Relaxed structures: Ge9Si

In Ge9Si, one Ge atom in 27 (site 2 of 5) was replaced by Al or P. All runs used one cell of 30 atoms, in which the atoms and the lattice relaxed.

Al substituting for Ge (site 2 of 5) in Ge9Si (I-4m2), 1 in 27, relaxed in r2SCAN (VASP):
{"group": "F222", "cell": {"a": 5.644, "b": 16.945, "c": 28.337}, "sites": [["Al", "4a", 0, 0, 0], ["Ge", "8f", 0, 0.1663, 0.5], ["Ge", "8g", 0, 0, 0.2017], ["Ge", "8g", 0, 0, 0.399], ["Ge", "8h", 0.25, 0.25, 0.1517], ["Ge", "8h", 0.25, 0.25, 0.5501], ["Ge", "16k", 0.0004, 0.1663, 0.7018], ["Ge", "16k", 0.0033, 0.167, 0.1007], ["Ge", "16k", 0.2485, 0.0833, 0.8489], ["Ge", "16k", 0.2494, 0.083, 0.4495], ["Si", "4d", 0.25, 0.25, 0.75], ["Si", "8i", 0.25, 0.0829, 0.25]]}

Al substituting for Ge (site 2 of 5) in Ge9Si (I-4m2), 1 in 27, relaxed in PBEsol (GPAW):
{"group": "F222", "cell": {"a": 5.656, "b": 16.992, "c": 28.389}, "sites": [["Al", "4a", 0, 0, 0], ["Ge", "8f", 0, 0.1663, 0.5], ["Ge", "8g", 0, 0, 0.2017], ["Ge", "8g", 0, 0, 0.399], ["Ge", "8h", 0.25, 0.25, 0.1518], ["Ge", "8h", 0.25, 0.25, 0.5501], ["Ge", "16k", 0.0004, 0.1662, 0.7018], ["Ge", "16k", 0.0033, 0.1671, 0.1007], ["Ge", "16k", 0.2483, 0.0834, 0.849], ["Ge", "16k", 0.2492, 0.0831, 0.4495], ["Si", "4d", 0.25, 0.25, 0.75], ["Si", "8i", 0.25, 0.0828, 0.25]]}

P substituting for Ge (site 2 of 5) in Ge9Si (I-4m2), 1 in 27, relaxed in r2SCAN (VASP):
{"group": "F222", "cell": {"a": 5.664, "b": 16.955, "c": 28.121}, "sites": [["Ge", "8f", 0, 0.1665, 0], ["Ge", "8g", 0, 0, 0.1001], ["Ge", "8g", 0, 0, 0.2981], ["Ge", "8h", 0.25, 0.25, 0.0508], ["Ge", "8h", 0.25, 0.25, 0.6503], ["Ge", "16k", 0.0006, 0.1672, 0.7983], ["Ge", "16k", 0.0032, 0.1659, 0.3993], ["Ge", "16k", 0.2462, 0.0825, 0.5496], ["Ge", "16k", 0.2478, 0.0833, 0.1513], ["P", "4b", 0, 0, 0.5], ["Si", "4c", 0.25, 0.25, 0.25], ["Si", "8i", 0.25, 0.0839, 0.75]]}

P substituting for Ge (site 2 of 5) in Ge9Si (I-4m2), 1 in 27, relaxed in PBEsol (GPAW):
{"group": "F222", "cell": {"a": 5.678, "b": 16.991, "c": 28.167}, "sites": [["Ge", "8f", 0, 0.1665, 0], ["Ge", "8g", 0, 0, 0.1001], ["Ge", "8g", 0, 0, 0.2981], ["Ge", "8h", 0.25, 0.25, 0.0508], ["Ge", "8h", 0.25, 0.25, 0.6503], ["Ge", "16k", 0.0006, 0.1672, 0.7983], ["Ge", "16k", 0.0033, 0.1658, 0.3993], ["Ge", "16k", 0.2457, 0.0824, 0.5496], ["Ge", "16k", 0.2475, 0.0833, 0.1513], ["P", "4b", 0, 0, 0.5], ["Si", "4c", 0.25, 0.25, 0.25], ["Si", "8i", 0.25, 0.084, 0.75]]}
